Computed properties of MgVSbO6 (Cm)

MgVSbO6 was modelled from MgV2O6 (C2/m) by replacing 50% of the V by Sb in an ordered pattern.

How was it computed?
GPAW relaxed the cell in PBEsol, with GPAW's PBE PAW data sets, plane waves to 800 eV, Gaussian smearing of 0.02 eV. That geometry also served for MS2 (VASP). A copy was also relaxed with the machine-learned potential PET-OMAD-S.

Computing times, on virtual CPUs of a shared server
Method | k-points | One run
PBEsol (GPAW) | 9×9×4 | 3.3 min on 8 CPUs
MS2 (VASP) | 9×9×4 | not given
PET-OMAD-S | n/a | under 1 s on 1 CPU
One run is the wall time to compute the 9-atom cell from scratch, at fixed geometry with those k-points, plus any analysis of its bands, orbitals and charges, which differs between methods.

An atom moved by 0.9 Å as the cell relaxed, so its bonds may not be those that it was built with. The cell's proportions changed by 38% as it relaxed.

Where are the atoms?
data_MgVSbO6
_symmetry_space_group_name_H-M 'Cm'
_symmetry_Int_Tables_number 8
_cell_length_a 9.521
_cell_length_b 3.716
_cell_length_c 6.56
_cell_angle_alpha 90
_cell_angle_beta 115.25
_cell_angle_gamma 90
loop_
_atom_site_label
_atom_site_fract_x
_atom_site_fract_y
_atom_site_fract_z
O1 0.3011 0 0.9431
O2 0.6996 0 0.0708
O3 0.016 0 0.1934
O4 0.642 0 0.5886
O5 0.9909 0 0.7947
O6 0.3255 0 0.3879
Mg1 0.0235 0 0.5158
Sb1 0.8202 0 0.8679
V1 0.1811 0 0.1379

What does the calculation predict?
Property | Method and value
Band gap (eV) | PBEsol gives 1.87, MS2 gives 2.15
Formation energy (eV/atom) | PBEsol gives −2.027
Volume per atom (Å³) | PBEsol gives 11.66, PET-OMAD-S gives 11.69

In PBEsol the gap is nearly direct; the valence edge is mainly O p; the conduction edge is mainly V d. Local-orbital PBE in the program CP2K has no result, as its relaxation didn't settle in 14 steps.

What is known of its stability?
At 0 K, PET-OMAD-S finds it unstable, with imaginary vibration at the zone centre (down to 64i cm⁻¹).